Cubic Zn2Re2O7 from first principles

Zn2Re2O7 was built from Cd2Re2O7 (Fd-3m) by replacing Cd by Zn.

Method
PBEsol: plane-wave DFT (VASP), gave the structure
PET-OMat-S: machine-learned potential, relaxed for itself

Computing times, on virtual CPUs of a shared server
Method | k-points | One run
PBEsol (VASP) | 5×5×5 | 4.4 min on 12 CPUs
PET-OMat-S | n/a | under 1 s on 1 CPU
One run is the wall time to compute the 22-atom cell from scratch, at fixed geometry with those k-points, plus any analysis of its bands, orbitals and charges, which differs between methods.

A machine-learned potential finds that this structure, once disturbed, distorts and gains at least 57 meV per atom. The density of states is a broadened average over interpolated bands, and can be 20% or more from the value at the Fermi level itself. PBEsol often misses the gap of magnetic compounds like this one. The spins were started parallel, and another order may lie lower.

Structure
Cubic, Fd-3m (No. 227, origin choice 1), with a = 10.054 Å
O 8b (0, 0, 1/2), 48f (0, 0, 0.1972)
Zn 16d (0.1250, 0.1250, 0.6250)
Re 16c (0.1250, 0.1250, 0.1250)

Properties
Property | PBEsol | PET-OMat-S
Formation energy (eV/atom) | −1.306 | n/a
Spin moment per atom (μB) | 0.12 | n/a
Volume per atom (Å³) | 11.55 | 11.92
Bulk modulus (GPa) | n/a | 151
Density of states within 0.4 eV of E_F (states/eV per atom) | 0.59 | n/a

It has no band gap in PBEsol, and the states at the Fermi level are mainly Re d and O p.

Stability
At 0 K, PET-OMat-S finds it unstable, with imaginary vibration at the zone centre (down to 224i cm⁻¹).